Relaxed structures: GeC

The crystal structure of GeC was changed from Cm to zinc blende or wurtzite. The composition was held, and the atoms and the lattice relaxed within each structure's symmetry.

GeC (Cm), unstable to distortion according to a learned potential, relaxed in PBE:
{"group": "Cm", "cell": {"a": 18.05, "b": 3.101, "c": 4.516, "beta": 103.19}, "sites": [["C", "2a", 0.2183, 0.5, 0.9293], ["C", "2a", 0.3217, 0, 0.5179], ["C", "2a", 0.391, 0, 0.3734], ["C", "2a", 0.3993, 0.5, 0.1768], ["C", "2a", 0.4677, 0.5, 0.0339], ["Ge", "2a", 0.0846, 0, 0.2647], ["Ge", "2a", 0.1082, 0.5, 0.704], ["Ge", "2a", 0.2211, 0, 0.2022], ["Ge", "2a", 0.3128, 0.5, 0.7827], ["Ge", "2a", 0.4754, 0, 0.7651]]}

GeC (P63mc), relaxed in PBE:
{"group": "P6_3mc", "cell": {"a": 3.248, "c": 5.344}, "sites": [["C", "2b", "1/3", "2/3", 0.3754], ["Ge", "2b", "1/3", "2/3", 0.0006]]}
